Relaxed structures: PdNi2

In PdNi2, the spins of the Ni atoms were started parallel, alternating in sign from one plane of Ni to the next, or absent. Indices refer to the conventional cell of the ordered crystal (Immm). On the cubic axes of the simpler crystal in which Ni and Pd aren't told apart, (010) is of the type {100} and (110) is of the type {111}. The atoms, the lattice and the sizes of the moments relaxed in each state.

PdNi2 (Immm), spins ferromagnetic, relaxed in PBE (VASP):
{"group": "Immm", "cell": {"a": 2.651, "b": 3.573, "c": 7.915}, "sites": [["Ni", "4i", 0, 0, 0.3267], ["Pd", "2a", 0, 0, 0]]}

PdNi2 (Immm), spins alternating (010) planes, relaxed in PBE (VASP):
{"group": "Immm", "cell": {"a": 2.648, "b": 3.575, "c": 7.883}, "sites": [["Ni", "4i", 0, 0, 0.3285], ["Pd", "2a", 0, 0, 0]]}

PdNi2 (started in Immm), spins alternating (110) planes, relaxed in PBE (VASP):
{"group": "C2/m", "cell": {"a": 4.429, "b": 7.913, "c": 2.662, "beta": 126.81}, "sites": [["Ni", "4g", 0, 0.3271, 0], ["Pd", "2a", 0, 0, 0]]}

PdNi2 (Immm), no spin, relaxed in PBE (VASP):
{"group": "Immm", "cell": {"a": 2.657, "b": 3.528, "c": 7.944}, "sites": [["Ni", "4i", 0, 0, 0.3265], ["Pd", "2a", 0, 0, 0]]}
